Relaxed structures: Cu2I3

Films of Cu2I3 with (010) faces were cut to different thicknesses. Each has the bulk's composition, and bare surfaces. The in-plane lattice was held at the bulk's, and all atoms relaxed.

Cu2I3 (Cc), relaxed in r2SCAN:
{"group": "Cc", "cell": {"a": 7.253, "b": 12.592, "c": 7.187, "beta": 108.94}, "sites": [["Cu", "4a", 0.4858, 0.2487, 0.998], ["Cu", "4a", 0.4993, 0.4157, 0.499], ["I", "4a", 0.359, 0.4183, 0.1194], ["I", "4a", 0.3644, 0.2473, 0.6172], ["I", "4a", 0.3681, 0.0827, 0.1249]]}

Cu2I3 (Cc), relaxed in PBEsol:
{"group": "Cc", "cell": {"a": 7.097, "b": 12.287, "c": 7.042, "beta": 109.04}, "sites": [["Cu", "4a", 0.0015, 0.0848, 0.0007], ["Cu", "4a", 0.013, 0.252, 0.5015], ["I", "4a", 0.1281, 0.4212, 0.3709], ["I", "4a", 0.1321, 0.2577, 0.8851], ["I", "4a", 0.1487, 0.0821, 0.3832]]}

The (010) surface of Cu2I3 (Cc), 6.1 Å film, relaxed in r2SCAN:
10
Lattice="7.1866 0.0022 0 -2.3609 6.8597 0 0 0 17.2065" pbc="T T F"
I 2.379 1.006 6.433
I 4.723 4.354 6.441
Cu -2.035 6.684 7.171
I 1.15 4.417 8.461
Cu 3.451 0.167 8.602
Cu 5.864 3.598 8.605
I 5.924 0.988 8.745
Cu 2.739 3.255 10.036
I 2.311 0.923 10.766
I 4.792 4.437 10.774

The (010) surface of Cu2I3 (Cc), 6.1 Å film, relaxed in PBEsol:
10
Lattice="7.042 0.0005 0 -2.3149 6.7087 0 0 0 17.2065" pbc="T T F"
I 2.335 1.032 6.459
I 4.581 4.241 6.476
Cu -1.969 6.525 7.256
I 1.142 4.302 8.36
Cu 3.382 0.158 8.598
Cu 5.745 3.513 8.608
I 5.82 0.948 8.846
Cu 2.709 3.171 9.95
I 2.217 0.886 10.73
I 4.699 4.387 10.747

The (010) surface of Cu2I3 (Cc), 12.3 Å film, relaxed in r2SCAN:
20
Lattice="7.1866 0.0022 0 -2.3609 6.8597 0 0 0 23.3501" pbc="T T F"
I 2.381 1.043 6.343
I 4.715 4.338 6.386
Cu -1.993 6.665 7.062
Cu 3.477 0.139 8.454
Cu 5.951 3.558 8.474
I 1.214 4.384 8.493
I 5.957 0.96 8.638
I 2.409 0.908 10.643
Cu 2.386 3.44 10.597
I 4.799 4.393 10.65
I 6.002 0.909 12.707
I 1.206 4.392 12.7
Cu 5.979 3.441 12.753
I 2.364 0.959 14.712
Cu 7.07 0.14 14.896
Cu 2.358 3.557 14.876
I 4.807 4.386 14.857
Cu 1.601 6.666 16.288
I 5.974 1.045 17.008
I 1.121 4.337 16.964

The (010) surface of Cu2I3 (Cc), 12.3 Å film, relaxed in PBEsol:
20
Lattice="7.042 0.0005 0 -2.3149 6.7087 0 0 0 23.3501" pbc="T T F"
I 2.338 1.081 6.459
I 4.571 4.219 6.477
Cu -1.93 6.502 7.186
Cu 3.408 0.126 8.526
Cu 5.824 3.478 8.534
I 1.209 4.264 8.51
I 5.853 0.922 8.775
Cu 2.336 3.368 10.613
I 2.347 0.861 10.708
I 4.704 4.343 10.675
I 5.868 0.861 12.642
Cu 5.857 3.369 12.737
I 1.183 4.343 12.675
I 2.333 0.921 14.575
Cu 6.929 0.126 14.824
Cu 2.303 3.478 14.816
I 4.73 4.264 14.84
Cu 1.59 6.502 16.164
I 5.859 1.081 16.891
I 1.05 4.219 16.873

The (010) surface of Cu2I3 (Cc), 18.4 Å film, relaxed in r2SCAN:
30
Lattice="7.1866 0.0022 0 -2.3609 6.8597 0 0 0 29.4937" pbc="T T F"
I 2.387 1.029 6.262
I 4.723 4.34 6.297
Cu -1.997 6.667 6.993
Cu 3.47 0.139 8.388
Cu 5.956 3.563 8.385
I 1.218 4.387 8.412
I 5.95 0.966 8.561
Cu 2.399 3.439 10.509
I 2.389 0.91 10.573
I 4.802 4.404 10.567
I 1.218 4.392 12.617
I 5.988 0.905 12.654
Cu 6.002 3.436 12.65
I 2.433 0.927 14.716
Cu 2.394 3.526 14.744
Cu -0.019 0.095 14.75
I 4.845 4.358 14.778
Cu 3.589 0.005 16.843
I 1.214 4.333 16.839
I 5.991 0.964 16.876
I 2.389 0.973 18.926
I 4.802 4.341 18.92
Cu 7.173 0.011 18.985
I 1.177 4.395 20.932
Cu 3.543 0.132 21.109
I 5.992 0.958 21.082
Cu 5.883 3.57 21.106
Cu 2.776 3.238 22.501
I 2.31 0.909 23.196
I 4.8 4.46 23.232

The (010) surface of Cu2I3 (Cc), 18.4 Å film, relaxed in PBEsol:
30
Lattice="7.042 0.0005 0 -2.3149 6.7087 0 0 0 29.4937" pbc="T T F"
I 2.341 1.071 6.454
I 4.575 4.224 6.464
Cu -1.935 6.505 7.195
Cu 3.396 0.129 8.538
Cu 5.826 3.484 8.52
I 1.211 4.269 8.504
I 5.844 0.929 8.773
Cu 2.347 3.369 10.6
I 2.319 0.865 10.716
I 4.706 4.353 10.669
I 5.856 0.854 12.659
Cu 5.881 3.361 12.708
I 1.197 4.342 12.672
Cu -0.012 0.081 14.744
I 2.414 0.877 14.653
Cu 2.351 3.436 14.75
I 4.778 4.232 14.841
Cu 3.518 0.007 16.786
I 5.875 0.988 16.822
I 1.177 4.208 16.834
I 2.342 0.999 18.825
I 4.682 4.22 18.778
Cu 7.026 0.015 18.894
I 1.165 4.283 20.72
Cu 3.463 0.13 20.974
I 5.889 0.915 20.99
Cu 5.759 3.484 20.956
Cu 2.744 3.151 22.298
I 2.211 0.869 23.03
I 4.705 4.426 23.039
